Relaxed structures: Ta2Mn

Films of Ta2Mn with (001) faces were cut to different thicknesses. Each has the bulk's composition, and bare surfaces. The in-plane lattice was held at the bulk's, and all atoms relaxed.

Ta2Mn (I4/mmm), relaxed in r2SCAN+rVV10:
{"group": "I4/mmm", "cell": {"a": 3.082, "c": 9.71}, "sites": [["Mn", "2a", 0, 0, 0], ["Ta", "4e", 0, 0, 0.3453]]}

The (001) surface of Ta2Mn (I4/mmm), 4.8 Å film, spin-polarized, relaxed in r2SCAN:
3
Lattice="3.0896 0 0 0 3.0896 0 0 0 15.999" pbc="T T F"
Ta 0 0 6.633
Mn 1.545 1.545 7.999
Ta 0 0 9.366

The (001) surface of Ta2Mn (I4/mmm), 4.8 Å film, spin-polarized, relaxed in PBEsol:
3
Lattice="3.0723 0 0 0 3.0723 0 0 0 15.999" pbc="T T F"
Ta 0 0 6.636
Mn 1.536 1.536 7.999
Ta 0 0 9.363

The (001) surface of Ta2Mn (I4/mmm), 4.8 Å film, spin-polarized, relaxed in r2SCAN+rVV10:
3
Lattice="3.0813 0 0 0 3.0813 0 0 0 15.999" pbc="T T F"
Ta 0 0 6.63
Mn 1.541 1.541 7.999
Ta 0 0 9.369

The (001) surface of Ta2Mn (I4/mmm), 9.7 Å film, relaxed in r2SCAN:
6
Lattice="3.0896 0 0 0 3.0896 0 0 0 20.8256" pbc="T T F"
Ta 0 0 6.529
Mn 1.545 1.545 7.925
Ta 0 0 9.462
Ta 1.545 1.545 11.364
Mn 0 0 12.901
Ta 1.545 1.545 14.297

The (001) surface of Ta2Mn (I4/mmm), 9.7 Å film, relaxed in PBEsol:
6
Lattice="3.0723 0 0 0 3.0723 0 0 0 20.8256" pbc="T T F"
Ta 0 0 6.554
Mn 1.536 1.536 7.939
Ta 0 0 9.465
Ta 1.536 1.536 11.361
Mn 0 0 12.886
Ta 1.536 1.536 14.272

The (001) surface of Ta2Mn (I4/mmm), 9.7 Å film, relaxed in r2SCAN+rVV10:
6
Lattice="3.0813 0 0 0 3.0813 0 0 0 20.8256" pbc="T T F"
Ta 0 0 6.534
Mn 1.541 1.541 7.933
Ta 0 0 9.464
Ta 1.541 1.541 11.361
Mn 0 0 12.893
Ta 1.541 1.541 14.292

The (001) surface of Ta2Mn (I4/mmm), 14.5 Å film, relaxed in r2SCAN:
9
Lattice="3.0896 0 0 0 3.0896 0 0 0 25.6523" pbc="T T F"
Ta 0 0 6.509
Mn 1.545 1.545 7.909
Ta 0 0 9.446
Ta 1.545 1.545 11.324
Mn 0 0 12.826
Ta 1.545 1.545 14.328
Ta 0 0 16.206
Mn 1.545 1.545 17.743
Ta 0 0 19.143

The (001) surface of Ta2Mn (I4/mmm), 14.5 Å film, relaxed in PBEsol:
9
Lattice="3.0723 0 0 0 3.0723 0 0 0 25.6523" pbc="T T F"
Ta 0 0 6.549
Mn 1.536 1.536 7.946
Ta 0 0 9.47
Ta 1.536 1.536 11.335
Mn 0 0 12.826
Ta 1.536 1.536 14.318
Ta 0 0 16.182
Mn 1.536 1.536 17.706
Ta 0 0 19.103

The (001) surface of Ta2Mn (I4/mmm), 14.5 Å film, relaxed in r2SCAN+rVV10:
9
Lattice="3.0813 0 0 0 3.0813 0 0 0 25.6523" pbc="T T F"
Ta 0 0 6.52
Mn 1.541 1.541 7.924
Ta 0 0 9.455
Ta 1.541 1.541 11.328
Mn 0 0 12.826
Ta 1.541 1.541 14.324
Ta 0 0 16.197
Mn 1.541 1.541 17.729
Ta 0 0 19.132

The (001) surface of Ta2Mn (I4/mmm), 19.3 Å film, relaxed in r2SCAN:
12
Lattice="3.0896 0 0 0 3.0896 0 0 0 30.479" pbc="T T F"
Ta 0 0 6.485
Mn 1.545 1.545 7.885
Ta 0 0 9.422
Ta 1.545 1.545 11.301
Mn 0 0 12.802
Ta 1.545 1.545 14.311
Ta 0 0 16.168
Mn 1.545 1.545 17.677
Ta 0 0 19.178
Ta 1.545 1.545 21.057
Mn 0 0 22.594
Ta 1.545 1.545 23.994

The (001) surface of Ta2Mn (I4/mmm), 19.3 Å film, relaxed in PBEsol:
12
Lattice="3.0723 0 0 0 3.0723 0 0 0 30.479" pbc="T T F"
Ta 0 0 6.544
Mn 1.536 1.536 7.943
Ta 0 0 9.468
Ta 1.536 1.536 11.329
Mn 0 0 12.823
Ta 1.536 1.536 14.322
Ta 0 0 16.157
Mn 1.536 1.536 17.656
Ta 0 0 19.15
Ta 1.536 1.536 21.011
Mn 0 0 22.536
Ta 1.536 1.536 23.934

The (001) surface of Ta2Mn (I4/mmm), 19.3 Å film, relaxed in r2SCAN+rVV10:
12
Lattice="3.0813 0 0 0 3.0813 0 0 0 30.479" pbc="T T F"
Ta 0 0 6.503
Mn 1.541 1.541 7.907
Ta 0 0 9.438
Ta 1.541 1.541 11.311
Mn 0 0 12.809
Ta 1.541 1.541 14.314
Ta 0 0 16.165
Mn 1.541 1.541 17.67
Ta 0 0 19.168
Ta 1.541 1.541 21.041
Mn 0 0 22.572
Ta 1.541 1.541 23.976
